Relaxed structures: HfS3

In HfS3, one Hf atom in 8 was replaced by V, La or Lu. All runs used one cell of 32 atoms, in which the atoms and the lattice relaxed.

V substituting for Hf in HfS3 (P21/m), 1 in 8, spin-polarized, relaxed in r2SCAN+D3(BJ):
32
Lattice="-5.0677 7.1278 -0.014 -5.0677 -7.1278 -0.014 3.9016 0 8.9075" pbc="T T T"
S -5.421 0.848 1.49
S -3.348 0.849 1.472
S -5.421 4.498 1.49
S -3.348 4.497 1.472
S -5.4 -2.802 1.59
S -3.37 -2.802 1.575
S -8.438 1.02 1.561
S -0.332 1.02 1.604
Hf -4.379 2.673 3.012
V -4.382 -4.455 3.104
Hf -4.379 -0.936 3.069
Hf 0.689 -0.846 3.083
S -1.898 -4.455 3.944
S -6.918 -0.891 3.949
S -1.804 2.673 3.948
S -1.85 -0.891 3.963
S -4.385 -2.726 4.884
S -4.384 0.907 4.883
S 0.682 0.944 4.898
S -4.384 4.439 4.883
Hf -1.865 -2.682 5.811
Hf -6.932 0.9 5.797
Hf -1.846 0.898 5.813
Hf -1.846 4.448 5.813
S -5.877 -0.885 7.343
S -2.881 -4.455 7.394
S -0.805 -4.455 7.353
S -2.887 -0.891 7.377
S -0.809 -0.897 7.357
S 2.181 -0.891 7.391
S -2.889 2.673 7.377
S -0.812 2.673 7.372

V substituting for Hf in HfS3 (P21/m), 1 in 8, spin-polarized, relaxed in rVV10:
32
Lattice="-5.1235 7.2136 -0.0307 -5.1235 -7.2136 -0.0307 3.9737 0 8.9896" pbc="T T T"
S -5.466 0.857 1.47
S -3.358 0.858 1.451
S -8.505 1.035 1.524
S -5.466 4.553 1.47
S -3.358 4.552 1.451
S -5.444 -2.839 1.571
S -3.381 -2.839 1.555
S -0.32 1.036 1.602
Hf -4.408 2.705 3.009
V -4.411 -4.508 3.107
Hf -4.408 -0.952 3.067
Hf 0.715 -0.852 3.098
S -1.904 -4.508 3.969
S -6.979 -0.902 3.957
S -1.855 -0.902 3.988
S -1.808 2.705 3.973
S -4.42 -2.761 4.908
S -4.419 0.918 4.905
S 0.703 0.958 4.939
S -4.419 4.493 4.905
Hf -1.874 -6.302 5.861
Hf -1.874 -2.715 5.861
Hf -1.858 0.909 5.863
Hf -1.858 4.502 5.863
S -0.798 -4.508 7.421
S -5.926 -0.896 7.393
S -2.916 -0.902 7.449
S -0.802 -0.908 7.423
S -2.92 2.705 7.446
S -0.807 2.705 7.44
S -2.911 -4.508 7.463
S 2.208 -0.902 7.48

V substituting for Hf in HfS3 (P21/m), 1 in 8, spin-polarized, relaxed in r2SCAN+D3(BJ)-ATM:
32
Lattice="-5.0769 7.1351 -0.0137 -5.0769 -7.1351 -0.0137 3.9081 0 8.9562" pbc="T T T"
S -5.429 0.849 1.51
S -3.355 0.849 1.497
S -5.429 4.502 1.51
S -3.355 4.502 1.497
S -5.407 -2.805 1.613
S -3.378 -2.805 1.601
S -8.454 1.021 1.588
S -0.33 1.021 1.626
Hf -4.387 2.676 3.036
V -4.39 -4.459 3.129
Hf -4.388 -0.937 3.093
Hf 0.689 -0.847 3.107
S -1.901 -4.459 3.97
S -6.931 -0.892 3.974
S -1.854 -0.892 3.988
S -1.808 2.676 3.973
S -4.394 -2.728 4.909
S -4.393 0.908 4.907
S 0.683 0.945 4.923
S -4.393 4.443 4.907
Hf -1.868 -2.685 5.836
Hf -6.945 0.901 5.822
Hf -1.849 0.899 5.838
Hf -1.849 4.452 5.838
S -2.889 -4.459 7.416
S -0.812 -4.459 7.383
S -5.888 -0.887 7.367
S -2.889 -0.891 7.403
S -0.811 -0.897 7.381
S 2.188 -0.893 7.417
S -2.896 2.676 7.399
S -0.819 2.676 7.402

La substituting for Hf in HfS3 (P21/m), 1 in 8, spin-polarized, relaxed in r2SCAN+D3(BJ):
32
Lattice="-5.1279 7.3291 -0.0177 -5.1279 -7.3291 -0.0177 3.9534 0 9.0597" pbc="T T T"
S -8.536 0.449 1.348
S -5.472 -2.298 1.408
S -3.408 -2.281 1.366
S -0.344 0.465 1.426
S -5.461 1.045 1.615
S -3.412 1.051 1.6
S -3.412 4.446 1.6
S -5.461 4.452 1.615
La -4.411 -4.581 2.844
Hf 0.7 -0.998 3.226
Hf -4.428 -0.834 3.208
Hf -4.428 2.748 3.29
S -1.796 -4.581 4.118
S -6.996 -0.913 4.06
S -1.868 -0.919 4.078
S -1.928 2.748 4.092
S -4.428 -2.65 4.989
S 0.7 0.818 5.007
S -4.433 0.922 5.072
S -4.433 4.575 5.072
Hf -1.893 -2.738 5.931
Hf -7.021 0.905 5.913
Hf -1.851 0.915 5.916
Hf -1.851 4.581 5.916
S -2.949 -4.581 7.442
S -5.955 -0.933 7.423
S -0.827 -0.899 7.441
S -0.805 2.748 7.439
S -0.874 -4.581 7.507
S -2.901 -0.906 7.467
S 2.227 -0.926 7.484
S -2.88 2.748 7.475

La substituting for Hf in HfS3 (P21/m), 1 in 8, spin-polarized, relaxed in rVV10:
32
Lattice="-5.1783 7.4209 -0.0288 -5.1783 -7.4209 -0.0288 4.0118 0 9.1206" pbc="T T T"
S -3.423 -2.322 1.341
S -8.601 0.467 1.313
S -5.521 -2.341 1.392
S -0.342 0.485 1.421
S -5.511 1.053 1.593
S -3.426 1.059 1.574
S -5.511 4.513 1.593
S -3.426 4.507 1.574
La -4.438 -4.638 2.852
Hf -4.459 -0.846 3.201
Hf -4.459 6.412 3.201
Hf -4.459 2.783 3.281
S -1.804 -4.638 4.138
S -7.055 -0.924 4.067
S -1.876 -0.931 4.096
S -1.933 2.783 4.108
S -4.461 -2.677 5.012
S 0.717 0.822 5.041
S -4.467 0.935 5.089
S -4.467 4.631 5.089
Hf -1.904 -6.504 5.975
Hf -1.904 -2.772 5.975
Hf -1.864 0.928 5.958
Hf -1.864 4.638 5.958
S -2.982 -4.638 7.501
S -5.996 -0.948 7.465
S -2.926 -0.918 7.533
S -0.818 -0.907 7.493
S -2.915 2.783 7.535
S -0.804 2.783 7.5
S -0.871 -4.638 7.577
S 2.252 -0.937 7.562

La substituting for Hf in HfS3 (P21/m), 1 in 8, spin-polarized, relaxed in r2SCAN+D3(BJ)-ATM:
32
Lattice="-5.138 7.3355 -0.0163 -5.138 -7.3355 -0.0163 3.9587 0 9.1109" pbc="T T T"
S -5.48 -2.296 1.429
S -3.416 -2.281 1.394
S -8.554 0.447 1.377
S -0.342 0.462 1.445
S -5.469 1.048 1.64
S -3.42 1.052 1.629
S -3.42 4.449 1.629
S -5.469 4.454 1.64
La -4.423 -4.585 2.872
Hf -4.438 -0.835 3.235
Hf 0.7 -0.999 3.251
Hf -4.438 2.751 3.32
S -1.801 -4.585 4.144
S -7.011 -0.914 4.088
S -1.873 -0.92 4.105
S -1.934 2.751 4.121
S -4.439 -2.651 5.016
S 0.699 0.817 5.032
S -4.443 0.922 5.099
S -4.443 4.58 5.099
Hf -7.037 0.906 5.941
Hf -1.856 0.915 5.944
Hf -1.856 4.587 5.944
Hf -1.899 -2.74 5.957
S -2.958 -4.585 7.464
S -0.882 -4.585 7.534
S -5.97 -0.931 7.455
S -2.906 -0.908 7.495
S -0.832 -0.903 7.471
S 2.232 -0.926 7.511
S -2.887 2.751 7.5
S -0.811 2.751 7.469

Lu substituting for Hf in HfS3 (P21/m), 1 in 8, spin-polarized, relaxed in r2SCAN+D3(BJ):
32
Lattice="-5.1209 7.2019 -0.0288 -5.1209 -7.2019 -0.0288 3.9679 0 8.985" pbc="T T T"
S -5.444 -2.558 1.447
S -3.383 -2.551 1.422
S -8.504 0.751 1.393
S -0.323 0.758 1.476
S -5.443 0.941 1.534
S -3.383 0.943 1.52
S -5.443 4.46 1.534
S -3.383 4.458 1.52
Lu -4.402 -4.501 3.064
Hf -4.409 -0.893 3.107
Hf 0.712 -0.908 3.136
Hf -4.408 2.701 3.149
S -1.819 -4.501 4.013
S -6.977 -0.9 3.971
S -1.856 -0.901 3.999
S -1.888 2.701 4.007
S -4.417 -2.644 4.957
S 0.704 0.843 4.986
S -4.418 0.896 4.965
S -4.418 4.505 4.965
Hf -6.994 0.898 5.831
Hf -1.874 -2.699 5.859
Hf -1.858 0.9 5.856
Hf -1.858 4.501 5.856
S -2.91 -4.501 7.41
S -0.834 -4.501 7.411
S -5.945 -0.904 7.371
S -2.898 -0.896 7.418
S -0.824 -0.896 7.4
S 2.223 -0.905 7.447
S -2.89 2.701 7.422
S -0.814 2.701 7.394

Lu substituting for Hf in HfS3 (P21/m), 1 in 8, spin-polarized, relaxed in rVV10 (doubtful):
32
Lattice="-5.1733 7.2801 -0.0462 -5.1733 -7.2801 -0.0462 4.0387 0 9.0703" pbc="T T T"
S -8.562 0.77 1.346
S -5.487 -2.596 1.423
S -3.389 -2.59 1.392
S -0.313 0.776 1.469
S -5.485 0.948 1.515
S -3.39 0.949 1.499
S -5.485 4.512 1.515
S -3.39 4.511 1.499
Lu -4.427 -4.55 3.064
Hf -4.434 -0.906 3.103
Hf 0.74 -0.914 3.15
Hf -4.434 2.73 3.15
S -1.823 -4.55 4.038
S -7.031 -0.91 3.977
S -1.858 -0.91 4.023
S -1.89 2.73 4.033
S -4.448 -2.67 4.985
S -4.449 0.905 4.99
S 0.726 0.85 5.032
S -4.449 4.555 4.99
Hf -1.881 -6.372 5.913
Hf -1.881 -2.728 5.913
Hf -1.867 0.91 5.91
Hf -1.867 4.55 5.91
S -5.991 -0.915 7.426
S -2.937 -4.55 7.483
S -0.826 -4.55 7.484
S -2.927 -0.906 7.49
S -0.817 -0.905 7.472
S 2.247 -0.914 7.536
S -2.92 2.73 7.497
S -0.808 2.73 7.468

Lu substituting for Hf in HfS3 (P21/m), 1 in 8, spin-polarized, relaxed in r2SCAN+D3(BJ)-ATM:
32
Lattice="-5.1297 7.2091 -0.0264 -5.1297 -7.2091 -0.0264 3.9703 0 9.028" pbc="T T T"
S -3.392 -2.551 1.446
S -8.522 0.749 1.42
S -5.454 -2.558 1.466
S -0.324 0.756 1.492
S -3.393 0.945 1.544
S -3.393 4.462 1.544
S -5.452 0.943 1.554
S -5.452 4.464 1.554
Lu -4.414 -4.506 3.088
Hf -4.42 -0.894 3.133
Hf 0.71 -0.908 3.159
Hf -4.419 2.703 3.176
S -1.825 -4.506 4.036
S -6.991 -0.901 3.997
S -1.861 -0.902 4.023
S -1.894 2.703 4.032
S -4.427 -2.646 4.981
S 0.703 0.844 5.007
S -4.428 0.897 4.989
S -4.428 4.51 4.989
Hf -1.878 -2.701 5.884
Hf -7.008 0.899 5.857
Hf -1.863 0.901 5.881
Hf -1.863 4.506 5.881
S -2.916 -4.506 7.432
S -0.839 -4.506 7.437
S -5.959 -0.904 7.4
S -2.904 -0.897 7.441
S -0.83 -0.898 7.427
S -2.896 2.703 7.445
S -0.819 2.703 7.42
S 2.225 -0.905 7.467
